Zr6Mn6CuZn16 (Fm-3m)

The starting structure is that of Hf6Cu7Zn16 (Fm-3m), with the Cu on one of its sites replaced by Mn, and Hf replaced by Zr.

VASP relaxed the atoms and the lattice in PBE, with PBE PAW potentials (Mn_pv, Cu, Zn, Zr_sv), a 520 eV cutoff, Gaussian smearing of 0.1 eV and 4×4×4 k-points along the computed cell's own vectors. The spins are collinear and spin–orbit coupling is left out, so no moment has an orbital part. An atom's moment is the part within a sphere round it, so the atoms' moments needn't add up to the cell's. In a test, such moments on V to Ni lay typically 0.2 to 0.4 μB from measured ordered moments. In a test, a search of spin orders like the one below ended with antiparallel spins for three in four known antiferromagnets, and with parallel ones for seven in eight ferromagnets.

Computing times, on virtual CPUs of a shared server
Method | k-points | Work | Runs | Total CPU time
PBE (VASP) | 4×4×4 | 1 cell of 29 atoms, relaxed | 5 | 11 h
A total includes any relaxation, mostly from another method's geometry, and further runs for band edges, spin states, other properties or references, whose cells and meshes can differ.

The PBE formation energy is against the pure elements, each relaxed by the same method, and has no fitted corrections. In a test on known compounds, such values lay typically 0.05 eV per atom from measured enthalpies, and over 0.18 in one case of ten. It doesn't show whether the crystal is stable against other compounds.

The crystal is cubic, Fm-3m (No. 225), with a = 12.281 Å. These and the sites are of the conventional cell, and the computed one has 29 atoms.

Element | Site | Position | Spin moment in PBE (μB)
Mn | 24d | 0, 1/4, 1/4 | 3.10
Cu | 4a | 0, 0, 0 | 0.02
Zn | 32f | 0.1213, 0.1213, 0.1213 | −0.04
Zn | 32f | 0.1640, 0.1640, 0.3360 | −0.01
Zr | 24e | 0, 0, 0.2954 | −0.29

Property | Method and value
Net spin moment of the 29-atom cell | PBE gives 15.95 μB
Formation energy | PBE gives −0.115 eV/atom
Volume | PBE gives 15.97 Å³ per atom

In PBE the state given has parallel spins, and no gap or one of under 0.1 eV. Its spins started with sizes of 4 μB on Mn. The crystal was first relaxed from a start with parallel spins, and two other patterns of signs were then tried at that geometry. The first state is the one given. The nearest other had antiparallel spins that don't cancel, with a net moment of 10.81 μB for this cell, and lay 62 meV per atom of Mn above it. An order that wasn't tried may lie lower. The relaxation kept the symmetry of the atoms and their starting spins. Any distortions of under 0.02 Å were then averaged out.